Relaxed structures: Zr2SiGe

Films of Zr2SiGe with (010) faces were cut to different thicknesses. Each has the bulk's composition, and bare surfaces. Indices refer to the conventional cell of the ordered crystal (Pmn21). The in-plane lattice was held at the bulk's, and all atoms relaxed.

The (010) surface of Zr2SiGe (Pmn21), 7.0 Å film, relaxed in PBEsol:
8
Lattice="5.3226 0 0 0 3.8234 0 0 0 18.9253" pbc="T T F"
Zr 0.638 0 6.824
Ge 3.345 0 7.172
Si 1.971 1.912 8.049
Zr 4.691 1.912 8.972
Zr 2.029 0 9.953
Si 4.633 0 10.877
Ge 0.683 1.912 11.753
Zr 3.3 1.912 12.102

The (010) surface of Zr2SiGe (Pmn21), 14.0 Å film, relaxed in PBEsol:
16
Lattice="5.3226 0 0 0 3.8234 0 0 0 25.9202" pbc="T T F"
Zr 0.628 0 6.82
Ge 3.333 0 7.17
Si 1.948 1.912 8.037
Zr 4.675 1.912 8.96
Zr 2.005 0 9.95
Si 4.564 0 10.883
Ge 0.777 1.912 11.521
Zr 3.36 1.912 12.422
Zr 0.699 0 13.498
Ge 3.439 0 14.399
Si 1.903 1.912 15.037
Zr 4.666 1.912 15.971
Zr 2.014 0 16.96
Si 4.609 0 17.883
Ge 0.672 1.912 18.751
Zr 3.29 1.912 19.1

The (010) surface of Zr2SiGe (Pmn21), 21.0 Å film, relaxed in PBEsol:
24
Lattice="5.3226 0 0 0 3.8234 0 0 0 32.9151" pbc="T T F"
Zr 0.621 0 6.818
Ge 3.327 0 7.172
Si 1.939 1.912 8.036
Zr 4.667 1.912 8.962
Zr 1.997 0 9.948
Si 4.556 0 10.886
Ge 0.773 1.912 11.52
Zr 3.352 1.912 12.426
Zr 0.701 0 13.504
Ge 3.44 0 14.393
Si 1.898 1.912 15.031
Zr 4.666 1.912 15.958
Zr 2.004 0 16.957
Si 4.559 0 17.884
Ge 0.779 1.912 18.522
Zr 3.362 1.912 19.411
Zr 0.69 0 20.489
Ge 3.434 0 21.395
Si 1.894 1.912 22.03
Zr 4.658 1.912 22.967
Zr 2.005 0 23.954
Si 4.6 0 24.88
Ge 0.666 1.912 25.743
Zr 3.283 1.912 26.097
